Computed properties of Sc6As5Se (C2/m)

The starting structure is a calculated one from the Alexandria database (agm006122498).

How was it computed?
The geometry is from r2SCAN (our DFT code, 500 eV cutoff) under symmetry constraints. Single-point runs followed with the hybrid HSE06 (our DFT code). Values from PBEsol (our DFT code) and the machine-learned potential PET-MAD-S 1.6 follow a separate relaxation.

Computing times, on virtual CPUs of a shared AMD EPYC server
Method | k-points | One run
r2SCAN (our DFT code) | 6×6×5 | 88 s on 1 CPU
r2SCAN (VASP) | 6×6×5 | not given
PBEsol (our DFT code) | 6×6×5 | 58 s on 1 CPU
r2SCAN-L (VASP) | 6×6×5 | not given
r2SCAN+rVV10+SOC (our DFT code) | 6×6×5 | 67 s on 6 CPUs
HSE06 (our DFT code) | 6×6×5 | 87 s on 8 CPUs
PET-MAD-S 1.6 | n/a | under 1 s on 1 CPU
One run is the wall time to compute the 12-atom cell from scratch, at fixed geometry with those k-points, plus any analysis of its bands, orbitals and charges, which differs between methods.

HSE06 tends to make a metal's bands too wide and its moments too large, so a GGA is often nearer to measurement. The density of states is a broadened average over interpolated bands, and can be 20% or more from the value at the Fermi level itself.

Where are the atoms?
Monoclinic, C2/m (No. 12), with a = 6.702 Å, b = 11.608 Å, c = 6.703 Å, β = 109.5°
Sc 4i (0.245, 0, 0.754), 8j (0.246, 0.1699, 0.246)
As 2a (0, 0, 0), 4g (0, 0.3351, 0), 4h (0, 0.1670, 1/2)
Se 2d (0, 1/2, 1/2)

What is known of its stability?
At 0 K, PBEsol finds no imaginary vibration at the zone centre.

What does the calculation predict?
Property | Method and value
Formation energy (eV/atom) | r2SCAN gives −1.697, PBEsol gives −1.502, PET-MAD-S 1.6 gives −1.675
Volume per atom (Å³) | r2SCAN gives 20.48, PBEsol gives 19.77, PET-MAD-S 1.6 gives 20.55
Bulk modulus (GPa) | PBEsol gives 93, PET-MAD-S 1.6 gives 85
Density of states within 0.4 eV of E_F (states/eV per atom) | r2SCAN gives 0.20, HSE06 gives 0.16, PBEsol gives 0.21
Shear modulus (GPa) | PBEsol gives 61, PET-MAD-S 1.6 gives 59
Debye temperature from elasticity (K) | PBEsol gives 423, PET-MAD-S 1.6 gives 420
Highest phonon at Γ (cm⁻¹) | PBEsol gives 279, PET-MAD-S 1.6 gives 259

It has no band gap in r2SCAN, and the states at the Fermi level are mainly Sc d. It has none in HSE06 either.